Relaxed structures: NbSi3C4

In NbSi3C4, one Nb atom in 4 was replaced by V, Y or Ta. All runs used one cell of 32 atoms, in which the atoms and the lattice relaxed.

V substituting for Nb in NbSi3C4 (P3m1), 1 in 4, spin-polarized, relaxed in PBEsol (GPAW):
{"group": "P3m1", "cell": {"a": 6.261, "c": 10.502}, "sites": [["C", "1a", 0, 0, 0.0091], ["C", "1a", 0, 0, 0.4859], ["C", "1b", "1/3", "2/3", 0.7665], ["C", "1c", "2/3", "1/3", 0.2437], ["C", "3d", 0.0002, 0.5001, 0.0046], ["C", "3d", 0.0007, 0.5003, 0.4825], ["C", "3d", 0.1668, 0.3336, 0.2447], ["C", "3d", 0.3168, 0.1584, 0.7693], ["Nb", "3d", 0.5037, 0.0075, 0.6851], ["Si", "1a", 0, 0, 0.1898], ["Si", "1b", "1/3", "2/3", 0.9472], ["Si", "1c", "2/3", "1/3", 0.4279], ["Si", "3d", 0.0003, 0.5002, 0.188], ["Si", "3d", 0.1656, 0.3311, 0.4283], ["Si", "3d", 0.3299, 0.1649, 0.9484], ["V", "1a", 0, 0, 0.6854]]}

Y substituting for Nb in NbSi3C4 (P3m1), 1 in 4, relaxed in PBEsol (GPAW):
{"group": "P3m1", "cell": {"a": 6.326, "c": 10.639}, "sites": [["C", "1a", 0, 0, 0.0067], ["C", "1a", 0, 0, 0.4627], ["C", "1b", "1/3", "2/3", 0.7708], ["C", "1c", "2/3", "1/3", 0.2435], ["C", "3d", 0.0007, 0.5004, 0.008], ["C", "3d", 0.1683, 0.3365, 0.242], ["C", "3d", 0.3559, 0.178, 0.7769], ["C", "3d", 0.5006, 0.0011, 0.4827], ["Nb", "3d", 0.5025, 0.005, 0.6885], ["Si", "1a", 0, 0, 0.1901], ["Si", "1b", "1/3", "2/3", 0.9509], ["Si", "1c", "2/3", "1/3", 0.4267], ["Si", "3d", 0.0004, 0.5002, 0.1875], ["Si", "3d", 0.1674, 0.3347, 0.4227], ["Si", "3d", 0.3351, 0.1676, 0.9519], ["Y", "1a", 0, 0, 0.6761]]}

Ta substituting for Nb in NbSi3C4 (P3m1), 1 in 4, relaxed in PBEsol (GPAW):
{"group": "P3m1", "cell": {"a": 6.285, "c": 10.562}, "sites": [["C", "1a", 0, 0, 0.0015], ["C", "1a", 0, 0, 0.4843], ["C", "1b", "1/3", "2/3", 0.7829], ["C", "1c", "2/3", "1/3", 0.2449], ["C", "3d", 0.166, 0.332, 0.2433], ["C", "3d", 0.3445, 0.1723, 0.7672], ["C", "3d", 0.5003, 0.0005, 0.4798], ["C", "3d", 0.5012, 0.0024, 0.0083], ["Nb", "3d", 0.0179, 0.5089, 0.6831], ["Si", "1a", 0, 0, 0.1858], ["Si", "1b", "1/3", "2/3", 0.9566], ["Si", "1c", "2/3", "1/3", 0.4259], ["Si", "3d", 0.1664, 0.3327, 0.427], ["Si", "3d", 0.3366, 0.1683, 0.9476], ["Si", "3d", 0.5007, 0.0014, 0.1894], ["Ta", "1a", 0, 0, 0.689]]}
